Relaxed structures: MgCd2S3

A uniaxial stress strained MgCd2S3 along [001]. Positive strain is tensile. The atoms and the rest of the lattice relaxed, so that the only stress is the imposed one.

MgCd2S3 (I-4m2), relaxed in r2SCAN (VASP):
{"group": "I-4m2", "cell": {"a": 4.112, "c": 17.351}, "sites": [["Cd", "4e", 0, 0, 0.3363], ["Mg", "2a", 0, 0, 0], ["S", "2c", 0, 0.5, 0.25], ["S", "4f", 0, 0.5, 0.5771]]}

MgCd2S3 (I-4m2), relaxed in LDA (GPAW):
{"group": "I-4m2", "cell": {"a": 4.042, "c": 16.967}, "sites": [["Cd", "4e", 0, 0, 0.3355], ["Mg", "2a", 0, 0, 0], ["S", "2c", 0, 0.5, 0.25], ["S", "4f", 0, 0.5, 0.5788]]}

MgCd2S3 (I-4m2), relaxed in vdW-DF-C09 (SIESTA):
{"group": "I-4m2", "cell": {"a": 4.096, "c": 17.142}, "sites": [["Cd", "4e", 0, 0, 0.3353], ["Mg", "2a", 0, 0, 0], ["S", "2c", 0, 0.5, 0.25], ["S", "4f", 0, 0.5, 0.5788]]}

MgCd2S3 (I-4m2), +0.5% uniaxial strain along [001], relaxed in r2SCAN (VASP):
{"group": "I-4m2", "cell": {"a": 4.103, "c": 17.438}, "sites": [["Cd", "4e", 0, 0, 0.3362], ["Mg", "2a", 0, 0, 0], ["S", "2c", 0, 0.5, 0.25], ["S", "4f", 0, 0.5, 0.5771]]}

MgCd2S3 (I-4m2), +0.5% uniaxial strain along [001], relaxed in PBEsol (VASP):
{"group": "I-4m2", "cell": {"a": 4.083, "c": 17.291}, "sites": [["Cd", "4e", 0, 0, 0.3358], ["Mg", "2a", 0, 0, 0], ["S", "2c", 0, 0.5, 0.25], ["S", "4f", 0, 0.5, 0.5782]]}

MgCd2S3 (I-4m2), +0.5% uniaxial strain along [001], relaxed in LDA (GPAW):
{"group": "I-4m2", "cell": {"a": 4.033, "c": 17.055}, "sites": [["Cd", "4e", 0, 0, 0.3355], ["Mg", "2a", 0, 0, 0], ["S", "2c", 0, 0.5, 0.25], ["S", "4f", 0, 0.5, 0.5789]]}

MgCd2S3 (I-4m2), +0.5% uniaxial strain along [001], relaxed in vdW-DF-C09 (SIESTA):
{"group": "I-4m2", "cell": {"a": 4.086, "c": 17.236}, "sites": [["Cd", "4e", 0, 0, 0.3353], ["Mg", "2a", 0, 0, 0], ["S", "2c", 0, 0.5, 0.25], ["S", "4f", 0, 0.5, 0.5789]]}

MgCd2S3 (I-4m2), +1% uniaxial strain along [001], relaxed in r2SCAN (VASP):
{"group": "I-4m2", "cell": {"a": 4.095, "c": 17.525}, "sites": [["Cd", "4e", 0, 0, 0.3362], ["Mg", "2a", 0, 0, 0], ["S", "2c", 0, 0.5, 0.25], ["S", "4f", 0, 0.5, 0.5772]]}

MgCd2S3 (I-4m2), +1% uniaxial strain along [001], relaxed in PBEsol (VASP):
{"group": "I-4m2", "cell": {"a": 4.075, "c": 17.377}, "sites": [["Cd", "4e", 0, 0, 0.3357], ["Mg", "2a", 0, 0, 0], ["S", "2c", 0, 0.5, 0.25], ["S", "4f", 0, 0.5, 0.5783]]}

MgCd2S3 (I-4m2), +1% uniaxial strain along [001], relaxed in LDA (GPAW):
{"group": "I-4m2", "cell": {"a": 4.025, "c": 17.14}, "sites": [["Cd", "4e", 0, 0, 0.3354], ["Mg", "2a", 0, 0, 0], ["S", "2c", 0, 0.5, 0.25], ["S", "4f", 0, 0.5, 0.5789]]}

MgCd2S3 (I-4m2), +1% uniaxial strain along [001], relaxed in vdW-DF-C09 (SIESTA):
{"group": "I-4m2", "cell": {"a": 4.077, "c": 17.321}, "sites": [["Cd", "4e", 0, 0, 0.3352], ["Mg", "2a", 0, 0, 0], ["S", "2c", 0, 0.5, 0.25], ["S", "4f", 0, 0.5, 0.5789]]}

MgCd2S3 (I-4m2), +1.5% uniaxial strain along [001], relaxed in r2SCAN (VASP):
{"group": "I-4m2", "cell": {"a": 4.086, "c": 17.611}, "sites": [["Cd", "4e", 0, 0, 0.3362], ["Mg", "2a", 0, 0, 0], ["S", "2c", 0, 0.5, 0.25], ["S", "4f", 0, 0.5, 0.5773]]}

MgCd2S3 (I-4m2), +1.5% uniaxial strain along [001], relaxed in PBEsol (VASP):
{"group": "I-4m2", "cell": {"a": 4.066, "c": 17.463}, "sites": [["Cd", "4e", 0, 0, 0.3357], ["Mg", "2a", 0, 0, 0], ["S", "2c", 0, 0.5, 0.25], ["S", "4f", 0, 0.5, 0.5784]]}

MgCd2S3 (I-4m2), +1.5% uniaxial strain along [001], relaxed in LDA (GPAW):
{"group": "I-4m2", "cell": {"a": 4.016, "c": 17.224}, "sites": [["Cd", "4e", 0, 0, 0.3354], ["Mg", "2a", 0, 0, 0], ["S", "2c", 0, 0.5, 0.25], ["S", "4f", 0, 0.5, 0.579]]}

MgCd2S3 (I-4m2), +1.5% uniaxial strain along [001], relaxed in vdW-DF-C09 (SIESTA):
{"group": "I-4m2", "cell": {"a": 4.068, "c": 17.407}, "sites": [["Cd", "4e", 0, 0, 0.3352], ["Mg", "2a", 0, 0, 0], ["S", "2c", 0, 0.5, 0.25], ["S", "4f", 0, 0.5, 0.579]]}

MgCd2S3 (I-4m2), +1.5% uniaxial strain along [001], other dimensions held, relaxed in r2SCAN (VASP):
{"group": "I-4m2", "cell": {"a": 4.112, "c": 17.611}, "sites": [["Cd", "4e", 0, 0, 0.3362], ["Mg", "2a", 0, 0, 0], ["S", "2c", 0, 0.5, 0.25], ["S", "4f", 0, 0.5, 0.5773]]}

MgCd2S3 (I-4m2), +1.5% uniaxial strain along [001], other dimensions held, relaxed in PBEsol (VASP):
{"group": "I-4m2", "cell": {"a": 4.092, "c": 17.463}, "sites": [["Cd", "4e", 0, 0, 0.3357], ["Mg", "2a", 0, 0, 0], ["S", "2c", 0, 0.5, 0.25], ["S", "4f", 0, 0.5, 0.5784]]}

MgCd2S3 (I-4m2), +1.5% uniaxial strain along [001], other dimensions held, relaxed in LDA (GPAW):
{"group": "I-4m2", "cell": {"a": 4.042, "c": 17.224}, "sites": [["Cd", "4e", 0, 0, 0.3353], ["Mg", "2a", 0, 0, 0], ["S", "2c", 0, 0.5, 0.25], ["S", "4f", 0, 0.5, 0.5791]]}

MgCd2S3 (I-4m2), +1.5% uniaxial strain along [001], other dimensions held, relaxed in vdW-DF-C09 (SIESTA):
{"group": "I-4m2", "cell": {"a": 4.095, "c": 17.407}, "sites": [["Cd", "4e", 0, 0, 0.3351], ["Mg", "2a", 0, 0, 0], ["S", "2c", 0, 0.5, 0.25], ["S", "4f", 0, 0.5, 0.5791]]}
